Relaxed structures from a DFT study of interstitial H in LaAlO3 (R-3c)

They can include metastable forms and reference structures, such as a clean host or a free molecule. Learned potentials proposed many of the starting structures, and made any amorphous part.

A periodic cell (Al16HLa16O48, charge +1), relaxed in r2SCAN:
81
Lattice="-5.3688 3.0997 8.7405 -5.3688 -3.0997 -8.7405 0 -6.1993 8.7405" pbc="T T T"
La -5.44 -3.103 -5.45
O -5.185 -4.664 -3.26
O -6.739 -2.464 -3.349
O -4.049 -2.202 -3.257
Al -5.364 -3.094 -2.194
La -5.391 -6.207 -1.082
O -6.691 -3.97 -1.141
La -8.048 -1.56 -1.104
La -2.696 -1.55 -1.079
O -5.542 -1.53 -1.127
O -4.003 -3.746 -1.03
Al -2.681 -4.649 0.01
Al -10.732 -0.007 -0.001
Al -5.37 -0.004 -0.004
O -6.722 -5.598 0.998
O -9.393 -0.948 0.984
O -4.022 -0.9 1.008
O -4.036 -5.346 1.128
O -7.836 -3.161 1.138
La -5.349 -3.107 1.075
O -2.517 -3.133 1.133
O -6.718 -0.698 1.145
O -1.332 -0.724 1.122
O -5.162 -7.801 1.173
Al -8.048 -1.62 2.135
Al -5.36 -6.193 2.191
Al -2.666 -1.558 2.17
O -5.566 -4.58 3.205
O -9.387 -2.418 3.21
O -4.02 -2.372 3.23
O -8.266 0.026 3.192
La -5.234 0.006 3.23
O -2.799 0.036 3.217
O -6.686 -7.036 3.257
La -8.056 -4.66 3.273
La -2.68 -4.609 3.27
O -4.002 -6.776 3.385
O -1.335 -2.2 3.356
O -6.722 -2.121 3.402
H -7.552 -0.107 3.86
Al -8.047 -7.742 4.372
Al -2.712 -7.606 4.42
Al -5.374 -3.084 4.367
O -4.024 -4.037 5.35
O -6.785 0.525 5.25
O -9.396 -4.002 5.387
O -7.902 -6.24 5.512
La -5.394 -6.178 5.472
O -6.719 -3.813 5.51
O -1.339 -3.785 5.518
O -5.164 -1.614 5.538
La -2.678 -1.568 5.478
O -4.06 0.834 5.464
O -2.449 -6.219 5.552
La -8.089 -1.669 5.57
Al -5.379 -0.021 6.528
Al -8.054 -4.677 6.564
Al -2.677 -4.643 6.56
O -5.585 1.587 7.533
O -9.393 -5.507 7.606
O -4.019 -5.502 7.596
O -8.223 -3.09 7.623
O -2.879 -3.063 7.596
O -6.705 -0.856 7.597
O -6.704 -5.3 7.731
La -5.356 -3.103 7.655
O -4.008 -0.608 7.74
O -1.33 -5.255 7.768
Al -2.68 -1.555 8.737
O -6.718 -2.458 9.749
La -8.034 -4.628 9.797
La -2.675 -4.641 9.819
La -5.371 -0.014 9.823
O -5.192 -4.676 9.868
O -4.035 -2.241 9.876
Al -5.373 -3.101 10.927
O -6.721 -3.964 11.969
O -5.545 -1.534 11.988
O -4.008 -3.75 12.087
Al -5.366 -0.001 13.102
La -5.333 -3.083 14.195

A periodic cell (Al16HLa16O48, charge -1), relaxed in r2SCAN:
81
Lattice="-5.3688 3.0997 8.7405 -5.3688 -3.0997 -8.7405 0 -6.1993 8.7405" pbc="T T T"
Al -5.368 -3.099 -8.738
La -5.379 -3.103 -5.456
Al -5.371 -6.195 -4.367
O -5.309 -4.582 -3.388
O -4.133 -2.161 -3.293
O -6.825 -2.39 -3.215
Al -5.375 -3.1 -2.191
O -3.919 -3.968 -1.287
La -5.351 -6.184 -1.09
O -6.617 -4.048 -1.1
La -8.052 -1.554 -1.1
La -2.652 -1.559 -1.113
O -5.598 -1.537 -1.116
H -4.022 -2.355 0.001
O -5.279 -7.681 1
O -7.983 -3.031 1.002
O -4.119 -5.26 1.083
La -5.421 -3.096 1.121
O -2.44 -3.119 1.118
O -6.814 -0.604 1.09
O -1.435 -0.601 1.104
O -6.817 -5.474 1.178
O -9.5 -0.813 1.185
O -4.128 -0.7 1.269
Al -5.368 -6.198 2.182
Al -2.678 -1.554 2.19
Al -8.063 -1.54 2.184
O -3.924 -6.919 3.185
O -6.624 -2.26 3.211
O -1.233 -2.259 3.219
O -6.614 -7.139 3.276
La -8.044 -4.654 3.268
La -2.681 -4.644 3.256
O -9.297 -2.498 3.28
O -3.925 -2.491 3.287
La -5.362 -0.003 3.282
O -5.462 -4.708 3.363
O -8.154 -0.054 3.353
O -2.751 -0.069 3.386
Al -2.689 -7.75 4.364
Al -5.365 -3.102 4.377
Al -2.685 1.545 4.367
O -7.968 -6.133 5.368
O -2.596 -6.144 5.377
O -5.268 -1.496 5.384
La -5.371 -6.208 5.48
O -6.81 -3.708 5.458
O -1.438 -3.717 5.462
La -2.673 -1.55 5.457
La -8.057 -1.549 5.454
O -6.803 0.707 5.534
O -4.131 0.949 5.458
O -9.495 -3.915 5.556
O -4.126 -3.929 5.551
Al -2.685 -4.654 6.556
Al -8.053 -4.649 6.559
Al -5.363 -0.012 6.557
O -9.304 -5.599 7.641
O -1.241 -5.378 7.564
O -6.619 -5.349 7.562
O -3.921 -0.736 7.552
O -3.937 -5.584 7.654
O -2.771 -3.168 7.736
La -5.37 -3.11 7.652
O -6.605 -0.957 7.651
O -5.446 1.477 7.74
O -8.122 -3.193 7.754
Al -5.375 -6.198 8.736
Al -8.046 -1.556 8.743
Al -2.688 -1.555 8.736
O -5.299 -4.568 9.731
La -2.7 -4.664 9.827
La -8.05 -4.644 9.831
O -4.122 -2.157 9.834
La -5.37 0.002 9.837
O -6.806 -2.412 9.92
Al -5.371 -3.106 10.922
O -3.924 -3.835 11.922
O -6.609 -4.046 12.028
O -5.453 -1.616 12.109
La -5.384 -3.102 14.214

A periodic cell (Al16HLa16O48, atomic moments summing to 0.8 μB), relaxed in r2SCAN:
81
Lattice="-5.3688 3.0997 8.7405 -5.3688 -3.0997 -8.7405 0 -6.1993 8.7405" pbc="T T T"
La -5.375 -3.096 -5.461
O -5.31 -4.574 -3.375
O -4.12 -2.152 -3.281
O -6.811 -2.361 -3.199
Al -5.371 -3.092 -2.186
O -3.919 -3.929 -1.257
La -2.625 -1.477 -1.158
La -5.363 -6.191 -1.098
O -6.624 -4.027 -1.085
La -8.049 -1.547 -1.105
O -5.481 -1.6 -1.03
Al -5.364 -9.286 0.003
H -3.775 -2.786 0.019
Al -5.364 -0.016 0.002
O -5.296 -7.67 0.996
O -8.002 -3.033 1.014
O -4.125 -5.243 1.085
O -2.503 -3.083 1.063
O -6.809 -0.63 1.098
O -1.44 -0.601 1.086
O -6.815 -5.443 1.187
La -5.49 -3.095 1.164
O -9.5 -0.804 1.181
O -4.121 -0.79 1.2
Al -5.371 -6.193 2.183
Al -8.083 -1.531 2.194
Al -2.69 -1.541 2.184
O -3.933 -6.915 3.186
O -6.645 -2.276 3.214
O -1.253 -2.264 3.199
O -6.623 -7.126 3.278
La -8.071 -4.662 3.288
La -2.685 -4.639 3.267
O -9.315 -2.479 3.281
O -3.946 -2.479 3.276
La -5.364 0.007 3.276
O -5.463 -4.696 3.357
O -2.764 -0.055 3.366
O -8.146 -0.05 3.36
Al -2.691 -7.742 4.356
Al -5.37 -3.096 4.386
Al -0.011 -3.087 4.371
O -7.984 -6.132 5.373
O -2.604 -6.138 5.384
O -5.287 -1.484 5.375
La -5.381 -6.193 5.464
O -9.489 -3.907 5.546
O -4.124 -3.914 5.547
O -6.804 -3.716 5.467
O -1.437 -3.71 5.458
La -8.054 -1.541 5.452
La -2.685 -1.543 5.461
O -6.801 0.743 5.541
O -4.121 0.94 5.46
Al -2.686 -4.628 6.547
Al -8.054 -4.649 6.561
Al -5.365 -0.005 6.554
O -9.307 -5.585 7.646
O -3.934 -5.575 7.647
O -6.619 -5.39 7.563
O -1.255 -5.39 7.554
O -6.614 -0.945 7.646
O -3.932 -0.73 7.559
O -8.121 -3.187 7.749
O -2.761 -3.162 7.737
La -5.364 -3.115 7.65
O -5.451 1.493 7.729
Al -8.038 -1.578 8.737
Al -2.701 -1.555 8.733
O -5.294 -4.592 9.749
La -8.055 -4.653 9.835
La -2.697 -4.636 9.842
O -4.125 -2.168 9.829
La -5.367 0.006 9.834
O -6.807 -2.393 9.918
Al -5.375 -3.101 10.922
O -3.939 -3.827 11.937
O -6.62 -4.029 12.022
O -5.448 -1.607 12.103
Al -2.686 -4.648 13.109
La -5.363 -3.082 14.195

A periodic cell (Al16HLa16O48, charge +1), relaxed in r2SCAN:
81
Lattice="-5.3688 3.0997 8.7405 -5.3688 -3.0997 -8.7405 0 -6.1993 8.7405" pbc="T T T"
La -5.376 -3.081 -5.47
O -5.371 -4.551 -3.398
O -4.116 -2.179 -3.345
O -6.797 -2.28 -3.174
Al -5.355 -3.077 -2.21
O -3.91 -3.875 -1.249
La -5.359 -6.158 -1.133
O -6.598 -3.978 -1.082
La -8.042 -1.534 -1.128
La -2.684 -1.534 -1.121
O -5.339 -1.614 -1.022
Al -8.045 -4.619 -0.02
O -5.375 -7.66 0.977
O -4.11 -5.293 1.031
O -8.059 -2.994 0.964
O -2.669 -3.034 0.982
O -6.827 -0.596 1.008
O -1.459 -0.627 1.011
La -5.352 -3.087 1.058
O -6.799 -5.381 1.198
O -9.517 -0.741 1.213
O -4.139 -0.698 1.204
Al -5.368 -6.161 2.167
Al -8.04 -1.522 2.156
Al -2.674 -1.52 2.157
O -3.916 -6.951 3.13
O -6.584 -2.297 3.101
O -1.219 -2.303 3.118
O -6.593 -7.064 3.294
O -5.347 -4.682 3.336
La -8.018 -4.599 3.263
La -2.674 -4.625 3.26
O -9.264 -2.418 3.302
O -3.904 -2.418 3.28
O -8.022 -0.026 3.334
La -5.366 0.021 3.274
O -2.655 -0.038 3.347
Al -8.042 -7.713 4.343
Al -5.349 -3.068 4.311
Al -10.719 -3.064 4.353
O -8.059 -6.092 5.338
O -2.68 -6.105 5.345
O -5.356 -1.458 5.34
La -5.35 -6.177 5.432
O -6.793 -3.708 5.386
O -1.43 -3.713 5.406
La -8.055 -1.52 5.43
La -2.651 -1.513 5.422
O -4.125 0.938 5.392
O -4.099 -3.836 5.538
O -9.486 -3.828 5.585
O -6.806 0.805 5.58
Al -8.031 -4.618 6.538
Al -2.668 -4.627 6.53
Al -5.357 0.042 6.526
O -6.58 -5.408 7.475
O -1.23 -5.408 7.493
La -5.306 -2.999 7.468
O -3.916 -0.763 7.482
O -9.285 -5.536 7.671
O -3.915 -5.52 7.67
O -8.022 -3.159 7.722
O -2.679 -3.141 7.721
O -6.584 -0.886 7.667
O -5.351 1.504 7.719
Al -5.375 -6.22 8.667
Al -0.016 -6.192 8.71
Al -8.031 -1.557 8.709
H -6.087 -3.859 9.509
O -5.386 -4.538 9.701
La -8.221 -4.688 9.824
La -2.641 -4.62 9.796
O -4.121 -2.17 9.788
La -5.345 0.038 9.811
O -6.765 -2.394 9.927
Al -5.3 -2.989 11.024
O -3.899 -3.862 11.844
O -6.556 -3.964 12.058
O -5.341 -1.56 12.116
Al -8.03 -4.618 13.09
La -5.353 -3.065 14.213

A periodic cell (Al16HLa16O48, charge +1), relaxed in r2SCAN:
81
Lattice="-5.3688 3.0997 8.7405 -5.3688 -3.0997 -8.7405 0 -6.1993 8.7405" pbc="T T T"
La -5.381 -3.094 -5.472
Al -2.696 -1.558 -4.384
O -5.213 -4.659 -3.319
O -6.778 -2.466 -3.304
O -4.103 -2.208 -3.3
Al -5.349 -3.132 -2.222
La -7.949 -1.706 -1.193
La -5.379 -6.172 -1.104
O -6.652 -4.014 -1.132
O -3.961 -3.793 -1.129
O -5.493 -1.584 -1.107
La -2.738 -1.577 -1.119
H -9.11 -0.05 -0.078
Al -0.186 -0.002 -0.003
O -5.249 -7.743 1.043
O -7.912 -3.081 1.041
O -2.55 -3.077 1.039
O -9.441 -0.83 0.981
O -6.793 -5.536 1.084
O -4.099 -5.289 1.091
La -5.363 -3.112 1.086
O -4.131 -0.894 1.101
O -6.799 -0.62 1.059
O -1.466 -0.616 1.107
Al -8.038 -1.543 2.142
Al -5.383 -6.209 2.164
Al -2.706 -1.552 2.17
O -3.957 -6.863 3.247
O -9.334 -2.458 3.224
O -6.635 -2.205 3.233
O -1.274 -2.208 3.241
O -6.648 -7.125 3.251
O -5.528 -4.671 3.28
La -8.055 -4.648 3.26
La -2.687 -4.638 3.271
O -3.956 -2.487 3.253
O -8.214 -0.011 3.252
La -5.372 -0.007 3.257
O -2.863 -0.022 3.294
Al -5.381 -3.106 4.349
Al -0.01 -3.108 4.355
O -7.909 -6.2 5.444
La -5.367 -6.202 5.434
O -2.556 -6.196 5.434
O -6.811 -3.718 5.436
O -1.446 -3.732 5.437
La -2.702 -1.583 5.423
La -8.052 -1.549 5.435
O -5.224 -1.538 5.415
O -6.793 0.647 5.439
O -9.502 -4.046 5.522
O -4.124 -4 5.467
O -4.104 0.922 5.478
Al -8.01 -4.659 6.541
Al -2.695 -4.652 6.541
Al -5.39 -0.004 6.539
O -6.596 -5.303 7.588
O -1.254 -5.283 7.59
La -5.366 -3.1 7.619
O -6.652 -0.945 7.606
O -3.972 -0.666 7.628
O -9.26 -5.674 7.742
O -3.934 -5.573 7.65
O -8.208 -3.158 7.683
O -2.841 -3.115 7.652
O -5.598 1.536 7.661
Al -5.382 -6.198 8.722
Al -8.06 -1.555 8.718
Al -2.695 -1.563 8.729
O -5.246 -4.618 9.804
La -2.732 -4.626 9.837
O -6.779 -2.405 9.845
O -4.103 -2.183 9.832
La -5.39 -0.021 9.801
La -7.995 -4.56 9.896
Al -5.362 -3.082 10.923
O -6.644 -4 12.003
O -3.957 -3.759 11.996
O -5.507 -1.561 12.033
Al -2.694 -4.652 13.088
La -5.393 -3.131 14.167

A periodic cell (Al16HLa16O48, charge -1), relaxed in r2SCAN:
81
Lattice="-5.3688 3.0997 8.7405 -5.3688 -3.0997 -8.7405 0 -6.1993 8.7405" pbc="T T T"
La -5.407 -3.121 -5.464
O -4.169 -2.309 -3.387
O -5.408 -4.697 -3.262
O -6.856 -2.442 -3.176
Al -5.394 -3.142 -2.178
O -3.92 -3.854 -1.2
La -5.399 -6.242 -1.089
La -8.062 -1.595 -1.091
O -5.406 -1.617 -1.087
La -2.698 -1.598 -1.091
O -6.598 -3.951 -0.959
Al -2.714 -4.686 0.014
Al -5.389 -0.05 -0.003
O -4.178 -5.411 0.978
O -6.873 -0.791 0.962
O -1.488 -0.781 0.967
O -5.427 -7.786 1.088
O -2.741 -3.151 1.117
O -8.098 -3.122 1.094
La -5.399 -3.14 1.097
O -6.85 -5.501 1.219
O -9.554 -0.865 1.226
O -4.186 -0.898 1.203
Al -5.387 -6.238 2.191
Al -8.072 -1.586 2.183
Al -2.711 -1.59 2.189
O -3.924 -6.972 3.161
O -6.606 -2.309 3.171
O -1.232 -2.283 3.173
La -8.083 -4.695 3.266
O -5.349 -4.69 3.286
La -2.705 -4.698 3.285
O -8.032 -0.039 3.282
La -5.388 -0.028 3.276
O -2.69 -0.031 3.268
O -6.604 -7.061 3.403
O -9.284 -2.415 3.403
O -3.916 -2.414 3.41
Al -5.386 -3.142 4.373
Al -0.025 -3.138 4.375
Al -8.064 1.516 4.371
Al -2.703 1.511 4.375
O -6.859 -3.859 5.349
O -1.486 -3.872 5.324
O -4.173 0.792 5.349
O -2.712 -6.23 5.423
O -8.092 -6.247 5.483
La -5.371 -6.228 5.494
La -8.072 -1.59 5.468
O -5.425 -1.587 5.469
La -2.697 -1.603 5.476
O -9.538 -3.978 5.572
O -4.163 -3.973 5.581
O -6.856 0.673 5.58
Al -8.072 -4.69 6.561
Al -2.701 -4.699 6.554
Al -5.383 -0.029 6.557
O -1.223 -5.414 7.521
O -3.918 -0.754 7.535
O -3.897 -5.731 7.642
O -6.601 -5.398 7.55
O -8.053 -3.126 7.643
La -5.429 -3.079 7.633
O -2.551 -3.084 7.571
O -5.34 1.517 7.644
O -9.278 -5.518 7.774
O -6.617 -0.832 7.779
H -4.099 -3.971 8.694
Al -2.703 -1.585 8.746
Al -5.386 3.06 8.74
La -8.061 -4.7 9.841
La -2.694 -4.705 9.836
O -4.177 -2.182 9.807
La -5.388 -0.034 9.844
O -6.86 -2.43 9.946
O -5.534 -4.778 9.96
Al -5.392 -3.136 10.935
O -3.927 -3.831 11.935
O -5.38 -1.575 12.031
O -6.607 -3.94 12.162
La -5.393 -3.134 14.199

A periodic cell (Al16HLa16O48, charge -1), relaxed in r2SCAN:
81
Lattice="-5.3688 3.0997 8.7405 -5.3688 -3.0997 -8.7405 0 -6.1993 8.7405" pbc="T T T"
La -5.358 -3.107 -5.444
O -6.638 -2.396 -3.415
O -5.1 -4.624 -3.299
O -3.947 -2.311 -3.226
H -6.68 -5.369 -2.196
Al -5.354 -3.079 -2.19
O -5.445 -1.439 -1.21
La -5.329 -6.201 -1.089
La -8.038 -1.536 -1.094
La -2.689 -1.528 -1.101
O -4.07 -3.749 -0.959
O -6.76 -3.649 -1.022
Al -5.364 -9.286 -0.002
Al -8.049 -4.629 0
Al -2.676 -4.628 -0.003
O -9.321 -0.84 0.947
O -6.66 -5.496 0.966
O -3.955 -0.852 0.954
O -3.959 -5.449 1.13
La -5.377 -3.09 1.077
O -6.636 -0.813 1.134
O -1.265 -0.808 1.141
O -5.258 -7.804 1.186
O -7.966 -3.16 1.213
O -2.573 -3.156 1.195
Al -5.364 -6.182 2.18
Al -8.048 -1.541 2.18
Al -2.673 -1.536 2.182
O -6.763 -6.916 3.231
O -5.466 -4.565 3.174
O -9.448 -2.288 3.193
O -4.084 -2.262 3.232
O -8.153 0.08 3.179
O -2.778 0.085 3.178
La -8.051 -4.634 3.263
La -2.663 -4.627 3.286
La -5.355 0.013 3.271
O -4.072 -6.862 3.401
O -6.76 -2.214 3.414
O -1.385 -2.226 3.408
Al -8.041 -7.731 4.368
Al -2.677 -7.731 4.369
Al -10.721 -3.086 4.362
Al -5.365 -3.091 4.365
O -9.317 -3.957 5.311
O -3.962 -3.96 5.317
O -6.637 0.697 5.315
O -1.264 -4.04 5.416
La -2.728 -1.52 5.448
La -5.35 -6.192 5.461
O -6.636 -3.918 5.499
La -8.041 -1.527 5.46
O -3.962 0.755 5.51
O -7.932 -6.255 5.558
O -2.588 -6.269 5.563
O -5.284 -1.609 5.567
Al -8.038 -4.637 6.547
Al -2.68 -4.638 6.552
Al -5.367 0.021 6.56
O -8.134 -3.008 7.536
O -9.451 -5.373 7.588
O -4.093 -5.388 7.586
O -2.9 -3.081 7.641
O -6.766 -0.703 7.611
O -5.471 1.633 7.553
La -5.359 -3.09 7.65
O -6.773 -5.314 7.798
O -1.409 -5.334 7.787
O -4.082 -0.662 7.788
Al -5.358 -6.187 8.731
O -6.654 -2.41 9.695
La -8.056 -4.629 9.83
La -2.68 -4.613 9.815
La -5.355 0.012 9.84
O -5.254 -4.706 9.927
O -3.966 -2.335 9.898
Al -5.359 -3.082 10.922
O -5.456 -1.466 11.896
O -6.765 -3.814 11.969
O -4.079 -3.77 12.156
La -5.368 -3.079 14.201

A periodic cell (Al40HLa40O120, charge +1), relaxed in r2SCAN:
201
Lattice="-2.6844 -4.6495 13.1107 8.0532 7.7492 8.7405 -13.4219 1.5498 4.3702" pbc="T T T"
La -5.363 -0.001 3.278
O -2.83 0.007 3.271
La -0.068 -0.004 3.298
O -1.269 2.198 3.283
O 1.419 2.499 3.312
Al -8.051 1.549 4.372
Al -13.413 1.551 4.388
Al -2.688 1.552 4.377
La -5.35 3.111 5.449
O -6.765 0.641 5.45
O -1.412 0.632 5.452
O -9.462 0.903 5.481
O -4.089 0.896 5.467
O 1.268 0.933 5.462
O -7.884 3.093 5.478
O -2.53 3.093 5.48
La -0.029 3.119 5.481
O 2.891 3.11 5.52
Al -5.346 -0.009 6.551
Al -0.002 0.005 6.56
Al -2.686 4.653 6.565
Al 2.691 4.664 6.573
O -6.645 -0.882 7.639
O -1.273 -0.907 7.647
O -10.916 1.552 7.619
La -7.919 1.559 7.61
O -5.493 1.56 7.635
O -0.163 1.553 7.648
O -9.342 3.742 7.646
O -9.341 -0.576 7.702
O -3.954 -0.644 7.667
La -2.685 1.548 7.658
O 1.414 3.747 7.652
O -3.953 3.752 7.651
O -6.64 4.008 7.665
O -1.271 4.013 7.667
O 4.101 4.046 7.688
La 5.373 6.207 7.658
H -10.212 1.435 8.298
Al -2.683 -1.551 8.75
Al -8.056 -1.535 8.745
Al -5.352 3.108 8.749
Al 0 3.099 8.749
Al -10.767 3.244 8.794
O -9.514 2.079 9.693
O -1.407 -2.464 9.826
O -13.259 -0.005 9.845
La -5.357 -0.011 9.85
O -2.519 -0.004 9.847
La -0.007 0 9.845
O -4.096 2.186 9.827
O 1.275 2.18 9.821
O -6.79 2.444 9.822
O -1.412 2.456 9.845
O -5.207 4.644 9.849
O 0.167 4.643 9.847
La 2.686 4.649 9.84
La -8.019 4.67 9.84
La -2.677 4.65 9.844
O -1.41 6.833 9.828
O 3.964 6.829 9.82
O -4.088 -2.196 9.851
O -7.857 -0.033 9.873
O 1.277 7.102 9.852
O 6.651 7.102 9.855
La -10.783 -0.131 9.957
Al -5.365 -3.101 10.929
Al -8.065 1.53 10.903
Al 2.685 1.548 10.932
Al -2.683 1.551 10.932
Al -5.362 6.201 10.936
Al 0.003 6.197 10.933
Al 5.367 6.192 10.929
O -8.269 3.113 11.948
O -10.91 -1.553 12.021
La -8.037 -1.558 12.029
O -5.538 -1.538 12.008
La -2.685 -1.55 12.029
O -0.164 -1.549 12.024
O -9.341 0.641 12.001
O -3.958 0.644 12.016
O 1.412 0.645 12.016
O -12.013 0.908 12.036
O -1.271 0.917 12.039
La -10.758 3.098 12.047
La -5.366 3.095 12.025
O -2.853 3.103 12.014
La 0.002 3.099 12.022
O 2.525 3.105 12.012
O -6.641 5.288 12.013
O -1.267 5.287 12.015
O 4.098 5.296 12.017
O -3.952 5.568 12.042
O 1.413 5.565 12.042
La -2.68 7.749 12.013
O -5.527 7.755 12.026
O -0.161 7.754 12.019
O -3.955 -3.728 12.051
O -6.65 0.937 12.051
Al -10.74 -0.001 13.135
Al -5.368 0.002 13.117
Al 0.003 0.006 13.115
Al -8.061 4.648 13.105
Al -2.68 4.641 13.112
Al 2.689 4.648 13.114
La -10.733 -3.106 14.215
O -7.883 -3.109 14.22
La -5.366 -3.099 14.207
O -2.501 -3.11 14.237
O -9.46 -0.916 14.189
O -4.093 -0.926 14.187
O -12.148 -0.643 14.222
O -6.777 -0.647 14.215
O -1.406 -0.643 14.216
O -10.573 1.542 14.216
La -8.053 1.544 14.202
O -5.194 1.536 14.224
La -2.683 1.547 14.207
O 0.172 1.543 14.225
La 2.692 1.551 14.208
O -6.788 3.71 14.166
O -1.411 3.72 14.186
O 3.962 3.736 14.193
O -9.466 3.997 14.204
O -4.099 4.005 14.214
O 1.276 4.003 14.213
O -7.877 6.183 14.227
La -5.377 6.193 14.204
O -2.5 6.171 14.217
La 0.019 6.195 14.198
O 2.85 6.189 14.217
La 5.369 6.189 14.216
O -4.084 8.383 14.215
Al -13.419 -1.55 15.302
Al -8.051 -1.551 15.299
Al -2.68 -1.544 15.304
Al -5.371 3.096 15.296
Al 0 3.11 15.298
Al -2.677 7.685 15.26
O -14.691 -2.457 16.392
O -9.325 -2.455 16.382
O -12.01 -2.181 16.414
O -6.641 -2.185 16.409
La -10.73 0.005 16.398
O -8.215 0.004 16.385
La -5.368 0.005 16.387
O -2.856 0.016 16.378
La 0.005 0.043 16.382
O -6.644 2.194 16.38
O -1.273 2.21 16.392
O -9.328 2.464 16.407
O -3.961 2.471 16.416
O 1.408 2.479 16.415
La -8.058 4.645 16.39
La -2.688 4.629 16.392
O -5.546 4.654 16.378
O -0.177 4.683 16.367
La 2.685 4.653 16.398
O 5.21 4.651 16.39
O -3.953 6.833 16.382
O -6.644 7.117 16.416
Al -2.684 1.548 17.489
Al -8.052 1.553 17.483
Al 2.687 1.556 17.49
Al -5.373 6.193 17.481
La -13.404 -1.525 18.548
O 1.281 5.27 18.544
O -12.142 0.637 18.559
O -6.777 0.64 18.563
O -1.406 0.623 18.558
O -9.462 0.907 18.588
O -4.095 0.898 18.587
O 1.276 0.918 18.59
O -7.888 3.095 18.584
La -5.374 3.094 18.577
O -2.519 3.082 18.595
La 0.006 3.105 18.583
O 2.864 3.094 18.592
O -4.089 5.285 18.567
O -1.406 5.532 18.596
O -6.776 5.551 18.59
Al -10.739 0.004 19.674
Al -8.054 4.646 19.672
Al -2.685 4.616 19.684
La -2.684 1.545 20.77
O -10.903 1.558 20.759
La -8.05 1.556 20.761
O -5.532 1.555 20.759
O -0.173 1.564 20.755
O -9.329 3.745 20.755
O -3.96 3.737 20.759
O 1.411 3.75 20.755
O -6.645 4.008 20.781
O -1.277 4.014 20.792
La -5.399 6.188 20.783
Al -5.367 3.095 21.858
Al 0.001 3.098 21.859
O -9.458 2.188 22.937
O -6.778 2.456 22.961
La -8.053 4.648 22.957
O -5.204 4.644 22.958
